Relaxed structures: Y2ScAlO6

In Y2ScAlO6, every Y atom was replaced by In, La, Lu or Bi. Each began in the structure of Y2ScAlO6, and the atoms and the lattice relaxed within its symmetry.

La2ScAlO6 (P-6m2), held on the lattice of Y2ScAlO6, relaxed in PBEsol:
{"group": "P-6m2", "cell": {"a": 3.509, "c": 11.718}, "sites": [["Al", "1b", 0, 0, 0.5], ["La", "2h", "1/3", "2/3", 0.26], ["O", "1c", "1/3", "2/3", 0], ["O", "1d", "1/3", "2/3", 0.5], ["O", "2g", 0, 0, 0.3517], ["O", "2i", "2/3", "1/3", 0.1682], ["Sc", "1e", "2/3", "1/3", 0]]}
